Relaxed structures: Ga2Te5

In Ga2Te5, a fraction x of the Ga atoms was replaced by Al. Every composition used one cell of 14 atoms with 4 of these sites, and the atoms and the lattice relaxed.

AlGa3Te10 (Cm), relaxed in rev-vdW-DF2 (VASP):
{"group": "Cm", "cell": {"a": 15.929, "b": 4.201, "c": 13.462, "beta": 90.31}, "sites": [["Al", "2a", 0.4979, 0.5, 0.0035], ["Ga", "2a", 0.0007, 0, 0.5007], ["Ga", "2a", 0.1115, 0.5, 0.6611], ["Ga", "2a", 0.3883, 0, 0.1615], ["Te", "2a", 0.0102, 0, 0.7024], ["Te", "2a", 0.1021, 0.5, 0.4591], ["Te", "2a", 0.1475, 0, 0.9275], ["Te", "2a", 0.1914, 0.5, 0.0835], ["Te", "2a", 0.2376, 0, 0.2369], ["Te", "2a", 0.2625, 0.5, 0.7376], ["Te", "2a", 0.3059, 0, 0.5841], ["Te", "2a", 0.3487, 0.5, 0.4288], ["Te", "2a", 0.398, 0, 0.9592], ["Te", "2a", 0.4901, 0.5, 0.2035]]}

AlGaTe5 (Cmc21), relaxed in rev-vdW-DF2 (VASP):
{"group": "Cmc2_1", "cell": {"a": 4.195, "b": 15.932, "c": 13.496}, "sites": [["Al", "4a", 0, 0.1141, 0.3429], ["Ga", "4a", 0, 0.4975, 0.9987], ["Te", "4a", 0, 0.1039, 0.5425], ["Te", "4a", 0, 0.1941, 0.9143], ["Te", "4a", 0, 0.2619, 0.2601], ["Te", "4a", 0, 0.3504, 0.5691], ["Te", "4a", 0, 0.4855, 0.7976]]}

Al3GaTe10 (Cm), relaxed in rev-vdW-DF2 (VASP):
{"group": "Cm", "cell": {"a": 15.902, "b": 4.192, "c": 13.567, "beta": 90.35}, "sites": [["Al", "2a", 0.0016, 0, 0.4951], ["Al", "2a", 0.1138, 0.5, 0.3434], ["Al", "2a", 0.3865, 0, 0.8435], ["Ga", "2a", 0.4996, 0.5, 0.9985], ["Te", "2a", 0.0136, 0, 0.2971], ["Te", "2a", 0.1016, 0.5, 0.5419], ["Te", "2a", 0.1523, 0, 0.0684], ["Te", "2a", 0.1956, 0.5, 0.9143], ["Te", "2a", 0.2383, 0, 0.7609], ["Te", "2a", 0.2616, 0.5, 0.2618], ["Te", "2a", 0.3071, 0, 0.415], ["Te", "2a", 0.3518, 0.5, 0.5699], ["Te", "2a", 0.3981, 0, 0.0422], ["Te", "2a", 0.4863, 0.5, 0.7986]]}
